Relaxed structures: ZnGeN2

In ZnGeN2, every Zn atom was replaced by Mg or Cd. Each began in the structure of ZnGeN2, and the atoms and the lattice relaxed within its symmetry.

ZnGeN2 (R-3m), relaxed in LDA (VASP):
{"group": "R-3m", "cell": {"a": 2.934, "c": 14.923}, "sites": [["Ge", "3b", 0, 0, 0.5], ["N", "6c", 0, 0, 0.2402], ["Zn", "3a", 0, 0, 0]]}

CdGeN2 (R-3m), relaxed in LDA (VASP):
{"group": "R-3m", "cell": {"a": 3.014, "c": 16.339}, "sites": [["Cd", "3a", 0, 0, 0], ["Ge", "3b", 0, 0, 0.5], ["N", "6c", 0, 0, 0.2315]]}
